Relaxed structures: WO2F2

Sheets with different numbers of (100) layers were taken from layered WO2F2, stacked as in the bulk. Indices refer to the conventional cell of the ordered crystal (Pmc21). Each sheet stands free in vacuum, and its atoms and in-plane lattice relaxed.

WO2F2 (Pmc21), relaxed in rev-vdW-DF2 (VASP) (doubtful):
{"group": "Pmc2_1", "cell": {"a": 6.521, "b": 3.886, "c": 7.703}, "sites": [["F", "4c", 0.2825, 0.0159, 0.0461], ["O", "2a", 0, 0.004, 0.2837], ["O", "2a", 0, 0.494, 0.0321], ["W", "2a", 0, 0.0495, 0.5148]]}

A sheet of WO2F2 (Pmc21), 1 layer, relaxed in rev-vdW-DF2 (VASP) (doubtful):
10
Lattice="7.7027 0 0 0 3.8864 0 0 0 16.6844" pbc="T T F"
F 0.353 0.059 6.498
F 4.205 3.828 6.498
O 2.186 0.016 8.342
W 3.967 0.192 8.342
O 0.248 1.92 8.342
O 4.1 1.967 8.342
W 0.116 3.694 8.342
O 6.038 3.87 8.342
F 0.353 0.059 10.186
F 4.205 3.828 10.186

A sheet of WO2F2 (Pmc21), 2 layers, relaxed in rev-vdW-DF2 (VASP) (doubtful):
20
Lattice="7.7014 0 0 0 3.8859 0 0 0 23.2027" pbc="T T F"
F 0.353 0.058 6.047
F 4.204 3.828 6.047
O 2.186 0.016 7.891
W 3.967 0.192 7.892
O 0.249 1.919 7.891
O 4.099 1.967 7.891
W 0.116 3.694 7.892
O 6.037 3.87 7.891
F 0.353 0.058 9.737
F 4.204 3.828 9.737
F 0.353 0.058 13.466
F 4.204 3.828 13.466
O 2.186 0.016 15.311
W 3.967 0.192 15.311
O 0.249 1.919 15.311
O 4.099 1.967 15.311
W 0.116 3.694 15.311
O 6.037 3.87 15.311
F 0.353 0.058 17.155
F 4.204 3.828 17.155
